Relaxed structures: Li2TaNbO6

One point defect at a time was put into Li2TaNbO6: Ta-on-Nb antisite; Li-on-Ta antisite. The perfect cell has 40 atoms. Its lattice was held, and the atoms relaxed.

A neutral Li-on-Ta antisite in Li2TaNbO6 (R3), 40-atom cell, spin-polarized, relaxed in PBE (VASP):
{"group": "R3", "cell": {"a": 10.378, "c": 13.957}, "sites": [["Li", "3a", 0, 0, 0.2977], ["Li", "3a", 0, 0, 0.4845], ["Li", "3a", 0, 0, 0.7767], ["Li", "9b", 0.1611, 0.8256, 0.6086], ["Li", "9b", 0.1632, 0.826, 0.116], ["Nb", "3a", 0, 0, 0.9982], ["Nb", "9b", 0.0071, 0.5089, 0.0015], ["O", "9b", 0.0028, 0.6903, 0.2279], ["O", "9b", 0.0083, 0.1969, 0.2319], ["O", "9b", 0.0084, 0.8461, 0.3919], ["O", "9b", 0.0105, 0.8202, 0.7276], ["O", "9b", 0.0183, 0.1601, 0.8982], ["O", "9b", 0.0203, 0.3476, 0.4055], ["O", "9b", 0.1716, 0.4877, 0.2365], ["O", "9b", 0.1734, 0.1433, 0.0641], ["Ta", "9b", 0.002, 0.4975, 0.4963]]}
